Computed properties of Ti3SnC4 (P-43m)

Ti3SnC4 was modelled from SiC (F-43m) by replacing 75% of the Si by Ti in an ordered pattern, then replacing Si by Sn.

How was it computed?
The geometry is from LDA (Quantum ESPRESSO, 60 Ry cutoff) under symmetry constraints. Single-point runs followed with the hybrid HSE06 (our DFT code). Values from r2SCAN+SOC (our DFT code) follow a separate relaxation.

Computing times, on virtual CPUs of a shared Intel Xeon (Granite Rapids) server
Method | k-points | One run
LDA (Quantum ESPRESSO) | 8×8×8 | not given
r2SCAN+SOC (our DFT code) | 8×8×8 | 2.4 min on 2 CPUs
HSE06 (our DFT code) | 4×4×4 | 2.9 min on 1 CPU
One run is the wall time to compute the 8-atom cell from scratch, at fixed geometry with those k-points, plus any analysis of its bands, orbitals and charges, which differs between methods.

The formation energy's elemental references include diamond-cubic C.

Where are the atoms?
The crystal is cubic (P-43m). Its primitive cell in POSCAR format:
Ti3SnC4
1.0
0 0 4.7365
0 -4.7365 0
4.7365 0 0
C Ti Sn
4 3 1
Direct
0.9881 0.0119 0.0119
0.9881 0.4881 0.4881
0.5119 0.0119 0.4881
0.5119 0.4881 0.0119
0.75 0.25 0.75
0.75 0.75 0.25
0.25 0.25 0.25
0.25 0.75 0.75

Ti has 4 C at 2.02 Å; Sn has 4 C at 2.15 Å.

What is known of its stability?
At 0 K, the machine-learned potential PET-OMat-S finds no imaginary vibration in a supercell of 64 atoms. In LDA it is unstable against its elements.

What does the calculation predict?
Property | Method and value
Band gap (eV) | LDA gives 1.22, HSE06 gives 2.27, r2SCAN+SOC gives 1.62
Formation energy (eV/atom) | LDA gives 0.159, r2SCAN+SOC gives −0.060
Volume per atom (Å³) | LDA gives 13.28, r2SCAN+SOC gives 13.83

In LDA the gap is indirect; the valence edge is mainly C p and Ti d; the conduction edge is mainly Ti d. The tight-binding model GFN1-xTB disagrees on the volume per atom, giving 12.11 Å³.